Computed properties of NaCaBN2 (I-4m2)

The starting structure is a calculated one, made by putting other elements into a structure from the Materials Project or the Crystallography Open Database and relaxing it with the learned potential PET-OMat.

Structure relaxed by HSE06 in the program VASP. Also run on that structure: RPA@r2SCAN (VASP). Relaxed separately: r2SCAN (VASP) and the machine-learned potential PET-MAD-S 1.6.

Computing times, on virtual CPUs of a shared Intel Xeon server
Method | k-points | One run
HSE06 (VASP) | 5×5×5 | not given
r2SCAN (VASP) | 8×8×8 | not given
MS2 (GPAW) | 8×8×8 | 4.9 min on 4 CPUs
sX-LDA (VASP) | 5×5×5 | not given
RPA@r2SCAN (VASP) | n/a | not given
PET-MAD-S 1.6 | n/a | under 1 s on 1 CPU
One run is the wall time to compute the 5-atom cell from scratch, at fixed geometry with those k-points, plus any analysis of its bands, orbitals and charges, which differs between methods. Semilocal runs correct the energies, forces and stresses of HSE06 (VASP) for a coarse k-mesh, and a single run's time leaves them out. The RPA's time for a cell covers about twenty starts of its program, on the primitive cell and several k-meshes, which count as one run.

The RPA's numerical error is about 5 meV per atom in a crystal with a clear gap and 15 in one without, or at times three times that, so it doesn't resolve smaller differences.

The crystal is tetragonal, I-4m2 (No. 119), with a = 4.460 Å, c = 8.944 Å. Its sites are B 2d (1/2, 0, 1/4); N 4f (1/2, 0, 0.100); Na 2a (0, 0, 0); Ca 2b (0, 0, 1/2).

Property | Method and value
Band gap (eV) | HSE06 gives 3.01, r2SCAN gives 2.14
Formation energy (eV/atom) | HSE06 gives −0.928, r2SCAN gives −1.060, RPA@r2SCAN gives −0.947, PET-MAD-S 1.6 gives −1.059
Volume per atom (Å³) | HSE06 gives 17.79, r2SCAN gives 17.73, PET-MAD-S 1.6 gives 17.68
Bulk modulus (GPa) | PET-MAD-S 1.6 gives 58
Harmonic-mean electron mass (m_e) | r2SCAN gives 0.507
Shear modulus (GPa) | PET-MAD-S 1.6 gives 9
Highest TO phonon at Γ (cm⁻¹) | PET-MAD-S 1.6 gives 1628

In HSE06 the gap is indirect.

At 0 K, PBEsol in the program Quantum ESPRESSO finds no imaginary vibration at the zone centre.